Relaxed structures: In7P2As4Sb

Hydrostatic pressure was applied to In7P2As4Sb. The atoms and the lattice relaxed at each pressure.

In7P2As4Sb (R3m), relaxed in PBEsol (VASP):
{"group": "R3m", "cell": {"a": 4.305, "c": 74.012}, "sites": [["As", "3a", 0, 0, 0.428], ["As", "3a", 0, 0, 0.5738], ["As", "3a", 0, 0, 0.7139], ["As", "3a", 0, 0, 0.9997], ["In", "3a", 0, 0, 0.1066], ["In", "3a", 0, 0, 0.2524], ["In", "3a", 0, 0, 0.3924], ["In", "3a", 0, 0, 0.5385], ["In", "3a", 0, 0, 0.6782], ["In", "3a", 0, 0, 0.8182], ["In", "3a", 0, 0, 0.9641], ["P", "3a", 0, 0, 0.1411], ["P", "3a", 0, 0, 0.2869], ["Sb", "3a", 0, 0, 0.8563]]}

In7P2As4Sb (R3m), relaxed in N12 (VASP):
{"group": "R3m", "cell": {"a": 4.292, "c": 73.848}, "sites": [["As", "3a", 0, 0, 0.428], ["As", "3a", 0, 0, 0.5739], ["As", "3a", 0, 0, 0.7138], ["As", "3a", 0, 0, 0.9996], ["In", "3a", 0, 0, 0.1066], ["In", "3a", 0, 0, 0.2526], ["In", "3a", 0, 0, 0.3923], ["In", "3a", 0, 0, 0.5386], ["In", "3a", 0, 0, 0.6781], ["In", "3a", 0, 0, 0.8182], ["In", "3a", 0, 0, 0.9639], ["P", "3a", 0, 0, 0.1411], ["P", "3a", 0, 0, 0.2869], ["Sb", "3a", 0, 0, 0.8563]]}

In7P2As4Sb (R3m), at 2 GPa, relaxed in r2SCAN (VASP):
{"group": "R3m", "cell": {"a": 4.275, "c": 73.495}, "sites": [["As", "3a", 0, 0, 0.428], ["As", "3a", 0, 0, 0.5739], ["As", "3a", 0, 0, 0.7138], ["As", "3a", 0, 0, 0.9997], ["In", "3a", 0, 0, 0.1065], ["In", "3a", 0, 0, 0.2524], ["In", "3a", 0, 0, 0.3924], ["In", "3a", 0, 0, 0.5385], ["In", "3a", 0, 0, 0.6782], ["In", "3a", 0, 0, 0.8182], ["In", "3a", 0, 0, 0.9641], ["P", "3a", 0, 0, 0.1411], ["P", "3a", 0, 0, 0.287], ["Sb", "3a", 0, 0, 0.8563]]}

In7P2As4Sb (R3m), at 2 GPa, relaxed in PBEsol (VASP):
{"group": "R3m", "cell": {"a": 4.257, "c": 73.214}, "sites": [["As", "3a", 0, 0, 0.428], ["As", "3a", 0, 0, 0.5739], ["As", "3a", 0, 0, 0.7138], ["As", "3a", 0, 0, 0.9997], ["In", "3a", 0, 0, 0.1066], ["In", "3a", 0, 0, 0.2525], ["In", "3a", 0, 0, 0.3924], ["In", "3a", 0, 0, 0.5385], ["In", "3a", 0, 0, 0.6782], ["In", "3a", 0, 0, 0.8181], ["In", "3a", 0, 0, 0.964], ["P", "3a", 0, 0, 0.1411], ["P", "3a", 0, 0, 0.287], ["Sb", "3a", 0, 0, 0.8561]]}

In7P2As4Sb (R3m), at 2 GPa, relaxed in N12 (VASP):
{"group": "R3m", "cell": {"a": 4.244, "c": 73.043}, "sites": [["As", "3a", 0, 0, 0.428], ["As", "3a", 0, 0, 0.5739], ["As", "3a", 0, 0, 0.7138], ["As", "3a", 0, 0, 0.9996], ["In", "3a", 0, 0, 0.1066], ["In", "3a", 0, 0, 0.2526], ["In", "3a", 0, 0, 0.3923], ["In", "3a", 0, 0, 0.5386], ["In", "3a", 0, 0, 0.6782], ["In", "3a", 0, 0, 0.8181], ["In", "3a", 0, 0, 0.964], ["P", "3a", 0, 0, 0.1411], ["P", "3a", 0, 0, 0.287], ["Sb", "3a", 0, 0, 0.8562]]}

In7P2As4Sb (R3m), at 4 GPa, relaxed in r2SCAN (VASP):
{"group": "R3m", "cell": {"a": 4.235, "c": 72.828}, "sites": [["As", "3a", 0, 0, 0.0003], ["As", "3a", 0, 0, 0.2862], ["As", "3a", 0, 0, 0.4261], ["As", "3a", 0, 0, 0.572], ["In", "3a", 0, 0, 0.0359], ["In", "3a", 0, 0, 0.1818], ["In", "3a", 0, 0, 0.3218], ["In", "3a", 0, 0, 0.4615], ["In", "3a", 0, 0, 0.6077], ["In", "3a", 0, 0, 0.7475], ["In", "3a", 0, 0, 0.8935], ["P", "3a", 0, 0, 0.713], ["P", "3a", 0, 0, 0.8589], ["Sb", "3a", 0, 0, 0.1438]]}

In7P2As4Sb (R3m), at 4 GPa, relaxed in PBEsol (VASP):
{"group": "R3m", "cell": {"a": 4.216, "c": 72.529}, "sites": [["As", "3a", 0, 0, 0.428], ["As", "3a", 0, 0, 0.5739], ["As", "3a", 0, 0, 0.7138], ["As", "3a", 0, 0, 0.9997], ["In", "3a", 0, 0, 0.1066], ["In", "3a", 0, 0, 0.2525], ["In", "3a", 0, 0, 0.3924], ["In", "3a", 0, 0, 0.5385], ["In", "3a", 0, 0, 0.6782], ["In", "3a", 0, 0, 0.8181], ["In", "3a", 0, 0, 0.964], ["P", "3a", 0, 0, 0.1412], ["P", "3a", 0, 0, 0.2871], ["Sb", "3a", 0, 0, 0.856]]}

In7P2As4Sb (R3m), at 4 GPa, relaxed in N12 (VASP):
{"group": "R3m", "cell": {"a": 4.203, "c": 72.358}, "sites": [["As", "3a", 0, 0, 0.428], ["As", "3a", 0, 0, 0.5739], ["As", "3a", 0, 0, 0.7139], ["As", "3a", 0, 0, 0.9997], ["In", "3a", 0, 0, 0.1066], ["In", "3a", 0, 0, 0.2526], ["In", "3a", 0, 0, 0.3924], ["In", "3a", 0, 0, 0.5385], ["In", "3a", 0, 0, 0.6783], ["In", "3a", 0, 0, 0.818], ["In", "3a", 0, 0, 0.964], ["P", "3a", 0, 0, 0.1411], ["P", "3a", 0, 0, 0.2871], ["Sb", "3a", 0, 0, 0.856]]}

In7P2As4Sb (R3m), at 6 GPa, relaxed in r2SCAN (VASP):
{"group": "R3m", "cell": {"a": 4.199, "c": 72.237}, "sites": [["As", "3a", 0, 0, 0.4279], ["As", "3a", 0, 0, 0.5739], ["As", "3a", 0, 0, 0.7138], ["As", "3a", 0, 0, 0.9997], ["In", "3a", 0, 0, 0.1065], ["In", "3a", 0, 0, 0.2525], ["In", "3a", 0, 0, 0.3923], ["In", "3a", 0, 0, 0.5386], ["In", "3a", 0, 0, 0.6782], ["In", "3a", 0, 0, 0.8181], ["In", "3a", 0, 0, 0.9641], ["P", "3a", 0, 0, 0.1411], ["P", "3a", 0, 0, 0.2871], ["Sb", "3a", 0, 0, 0.8561]]}

In7P2As4Sb (R3m), at 6 GPa, relaxed in PBEsol (VASP):
{"group": "R3m", "cell": {"a": 4.179, "c": 71.92}, "sites": [["As", "3a", 0, 0, 0.428], ["As", "3a", 0, 0, 0.5739], ["As", "3a", 0, 0, 0.7138], ["As", "3a", 0, 0, 0.9997], ["In", "3a", 0, 0, 0.1066], ["In", "3a", 0, 0, 0.2525], ["In", "3a", 0, 0, 0.3924], ["In", "3a", 0, 0, 0.5386], ["In", "3a", 0, 0, 0.6782], ["In", "3a", 0, 0, 0.818], ["In", "3a", 0, 0, 0.964], ["P", "3a", 0, 0, 0.1412], ["P", "3a", 0, 0, 0.2871], ["Sb", "3a", 0, 0, 0.856]]}

In7P2As4Sb (R3m), at 6 GPa, relaxed in N12 (VASP):
{"group": "R3m", "cell": {"a": 4.166, "c": 71.777}, "sites": [["As", "3a", 0, 0, 0.428], ["As", "3a", 0, 0, 0.5739], ["As", "3a", 0, 0, 0.7139], ["As", "3a", 0, 0, 0.9997], ["In", "3a", 0, 0, 0.1066], ["In", "3a", 0, 0, 0.2526], ["In", "3a", 0, 0, 0.3924], ["In", "3a", 0, 0, 0.5386], ["In", "3a", 0, 0, 0.6783], ["In", "3a", 0, 0, 0.818], ["In", "3a", 0, 0, 0.964], ["P", "3a", 0, 0, 0.1411], ["P", "3a", 0, 0, 0.2871], ["Sb", "3a", 0, 0, 0.8559]]}
